Relaxed structures: Rh3NiB2

Films of Rh3NiB2 with (100) faces were cut to different thicknesses. Each has the bulk's composition, and bare surfaces. Indices refer to the conventional cell of the ordered crystal (C2/m). The in-plane lattice was held at the bulk's, and all atoms relaxed.

Rh3NiB2 (C2/m), relaxed in PBEsol:
{"group": "C2/m", "cell": {"a": 11.961, "b": 3.204, "c": 7.604, "beta": 113.91}, "sites": [["B", "4i", 0.1233, 0, 0.8841], ["B", "4i", 0.1393, 0.5, 0.3334], ["Ni", "4i", 0.0584, 0, 0.1655], ["Rh", "4i", 0.0485, 0.5, 0.6949], ["Rh", "4i", 0.1677, 0, 0.532], ["Rh", "4i", 0.1912, 0.5, 0.0816]]}

Rh3NiB2 (C2/m), relaxed in r2SCAN+rVV10:
{"group": "C2/m", "cell": {"a": 11.938, "b": 3.251, "c": 7.511, "beta": 112.98}, "sites": [["B", "4i", 0.1226, 0, 0.8846], ["B", "4i", 0.1391, 0.5, 0.3363], ["Ni", "4i", 0.0601, 0, 0.1656], ["Rh", "4i", 0.048, 0.5, 0.6973], ["Rh", "4i", 0.168, 0, 0.5322], ["Rh", "4i", 0.1913, 0.5, 0.0816]]}

The (100) surface of Rh3NiB2 (C2/m), 5.5 Å film, relaxed in r2SCAN:
12
Lattice="3.263 0 0 0 7.5244 0 0 0 17.3936" pbc="T T F"
Ni 0 0.827 6.642
Rh 1.631 5.152 6.728
B 0 6.344 7.232
B 1.631 1.837 7.407
Rh 0 3.098 7.77
Rh 1.631 7.329 8.229
Rh 0 5.342 9.165
Rh 1.631 2.049 9.623
B 0 3.31 9.987
B 1.631 6.327 10.162
Rh 0 7.52 10.666
Ni 1.631 4.32 10.751

The (100) surface of Rh3NiB2 (C2/m), 5.5 Å film, relaxed in PBEsol:
12
Lattice="3.2025 0 0 0 7.6045 0 0 0 17.3936" pbc="T T F"
Ni 0 0.863 6.667
Rh 1.601 5.21 6.783
B 0 6.456 7.225
B 1.601 1.858 7.427
Rh 0 3.154 7.78
Rh 1.601 7.408 8.249
Rh 0 5.398 9.144
Rh 1.601 2.047 9.613
B 0 3.343 9.967
B 1.601 6.35 10.169
Rh 0 7.596 10.611
Ni 1.601 4.338 10.727

The (100) surface of Rh3NiB2 (C2/m), 5.5 Å film, relaxed in r2SCAN+rVV10:
12
Lattice="3.2507 0 0 0 7.5106 0 0 0 17.3936" pbc="T T F"
Ni 0 0.825 6.634
Rh 1.625 5.136 6.741
B 0 6.339 7.231
B 1.625 1.836 7.392
Rh 0 3.09 7.774
Rh 1.625 7.321 8.233
Rh 0 5.327 9.161
Rh 1.625 2.047 9.62
B 0 3.301 10.001
B 1.625 6.309 10.163
Rh 0 0.001 10.653
Ni 1.625 4.312 10.76

The (100) surface of Rh3NiB2 (C2/m), 10.9 Å film, relaxed in r2SCAN:
24
Lattice="3.263 0 0 0 7.5244 0 0 0 22.8527" pbc="T T F"
Ni 0 0.813 6.604
Rh 1.631 5.113 6.686
B 0 6.281 7.222
B 1.631 1.794 7.406
Rh 0 3.095 7.74
Rh 1.631 7.295 8.158
Rh 0 5.426 9.216
Rh 1.631 1.961 9.625
B 0 3.284 9.844
B 1.631 6.422 10.152
Ni 1.631 4.226 10.689
Rh 0 0.059 10.922
Rh 0 2.71 11.931
Ni 1.631 6.067 12.164
B 1.631 3.871 12.701
B 0 7.009 13.009
Rh 1.631 0.808 13.228
Rh 0 4.867 13.637
Rh 1.631 2.998 14.694
Rh 0 7.199 15.112
B 1.631 0.975 15.446
B 0 4.013 15.631
Ni 0 1.956 16.249
Rh 1.631 5.18 16.167

The (100) surface of Rh3NiB2 (C2/m), 10.9 Å film, relaxed in PBEsol:
24
Lattice="3.2025 0 0 0 7.6045 0 0 0 22.8527" pbc="T T F"
Ni 0 0.86 6.64
Rh 1.601 5.204 6.783
B 0 6.435 7.233
B 1.601 1.827 7.448
Rh 0 3.151 7.777
Rh 1.601 7.415 8.22
Rh 0 5.476 9.195
Rh 1.601 1.992 9.667
B 0 3.341 9.864
B 1.601 6.453 10.167
Ni 1.601 4.28 10.695
Rh 0 0.064 10.897
Rh 0 2.734 11.956
Ni 1.601 6.123 12.157
B 1.601 3.95 12.686
B 0 7.062 12.989
Rh 1.601 0.807 13.186
Rh 0 4.927 13.657
Rh 1.601 2.988 14.633
Rh 0 7.252 15.076
B 1.601 0.972 15.405
B 0 3.968 15.619
Rh 1.601 5.199 16.07
Ni 0 1.939 16.212

The (100) surface of Rh3NiB2 (C2/m), 10.9 Å film, relaxed in r2SCAN+rVV10:
24
Lattice="3.2507 0 0 0 7.5106 0 0 0 22.8527" pbc="T T F"
Ni 0 0.813 6.607
Rh 1.625 5.101 6.705
B 0 6.279 7.226
B 1.625 1.794 7.409
Rh 0 3.09 7.752
Rh 1.625 7.288 8.17
Rh 0 5.415 9.216
Rh 1.625 1.954 9.636
B 0 3.28 9.85
B 1.625 6.407 10.156
Ni 1.625 4.22 10.692
Rh 0 0.064 10.919
Rh 0 2.7 11.933
Ni 1.625 6.055 12.161
B 1.625 3.868 12.697
B 0 6.995 13.003
Rh 1.625 0.81 13.216
Rh 0 4.86 13.636
Rh 1.625 2.986 14.683
Rh 0 7.184 15.101
B 1.625 0.97 15.444
B 0 3.996 15.627
Rh 1.625 5.174 16.148
Ni 0 1.951 16.246

The (100) surface of Rh3NiB2 (C2/m), 16.4 Å film, relaxed in r2SCAN:
36
Lattice="3.263 0 0 0 7.5244 0 0 0 28.3119" pbc="T T F"
Ni 0 0.768 6.607
Rh 1.631 5.109 6.658
B 0 6.25 7.231
B 1.631 1.768 7.37
Rh 0 3.084 7.678
Rh 1.631 7.264 8.173
Rh 0 5.364 9.22
Rh 1.631 1.992 9.55
B 0 3.301 9.821
B 1.631 6.352 10.159
Rh 0 0.047 10.83
Ni 1.631 4.221 10.806
Rh 0 2.549 11.842
Ni 1.631 6.173 12.157
B 1.631 3.452 12.81
B 0 7.107 12.92
Rh 1.631 0.919 13.302
Rh 0 4.765 13.407
Rh 1.631 3.151 14.905
Rh 0 6.997 15.01
B 1.631 0.808 15.392
B 0 4.464 15.502
Ni 0 1.743 16.155
Rh 1.631 5.367 16.47
Rh 1.631 0.344 17.481
Ni 0 3.695 17.506
B 0 1.564 18.153
B 1.631 4.615 18.491
Rh 0 5.924 18.762
Rh 1.631 2.552 19.091
Rh 0 0.652 20.139
Rh 1.631 4.832 20.634
B 0 6.148 20.942
B 1.631 1.666 21.081
Rh 0 2.807 21.654
Ni 1.631 7.148 21.705

The (100) surface of Rh3NiB2 (C2/m), 16.4 Å film, relaxed in PBEsol:
36
Lattice="3.2025 0 0 0 7.6045 0 0 0 28.3119" pbc="T T F"
Ni 0 0.849 6.668
Rh 1.601 5.247 6.775
B 0 6.442 7.283
B 1.601 1.848 7.412
Rh 0 3.19 7.717
Rh 1.601 7.424 8.267
Rh 0 5.447 9.24
Rh 1.601 2.074 9.581
B 0 3.409 9.854
B 1.601 6.406 10.207
Rh 0 0.094 10.817
Ni 1.601 4.308 10.877
Rh 0 2.559 11.844
Ni 1.601 6.29 12.189
B 1.601 3.438 12.847
B 0 7.236 12.909
Rh 1.601 0.973 13.331
Rh 0 4.795 13.377
Rh 1.601 3.205 14.935
Rh 0 7.027 14.981
B 1.601 0.764 15.403
B 0 4.562 15.465
Ni 0 1.71 16.123
Rh 1.601 5.441 16.468
Ni 0 3.692 17.435
Rh 1.601 0.302 17.495
B 0 1.594 18.105
B 1.601 4.591 18.457
Rh 0 5.926 18.731
Rh 1.601 2.553 19.072
Rh 0 0.576 20.045
Rh 1.601 4.81 20.595
B 0 6.152 20.9
B 1.601 1.558 21.029
Rh 0 2.754 21.537
Ni 1.601 7.151 21.644

The (100) surface of Rh3NiB2 (C2/m), 16.4 Å film, relaxed in r2SCAN+rVV10:
36
Lattice="3.2507 0 0 0 7.5106 0 0 0 28.3119" pbc="T T F"
Ni 0 0.771 6.616
Rh 1.625 5.099 6.68
B 0 6.248 7.243
B 1.625 1.77 7.377
Rh 0 3.084 7.695
Rh 1.625 7.258 8.19
Rh 0 5.354 9.229
Rh 1.625 1.988 9.565
B 0 3.302 9.832
B 1.625 6.337 10.169
Rh 0 0.052 10.833
Ni 1.625 4.217 10.82
Rh 0 2.54 11.845
Ni 1.625 6.165 12.163
B 1.625 3.439 12.817
B 0 7.097 12.921
Rh 1.625 0.923 13.305
Rh 0 4.755 13.403
Rh 1.625 3.146 14.909
Rh 0 6.978 15.007
B 1.625 0.805 15.391
B 0 4.463 15.495
Ni 0 1.736 16.149
Rh 1.625 5.362 16.467
Rh 1.625 0.339 17.479
Ni 0 3.685 17.492
B 0 1.565 18.143
B 1.625 4.6 18.48
Rh 0 5.914 18.747
Rh 1.625 2.547 19.083
Rh 0 0.643 20.122
Rh 1.625 4.817 20.617
B 0 6.131 20.934
B 1.625 1.653 21.069
Rh 0 2.802 21.632
Ni 1.625 7.13 21.696
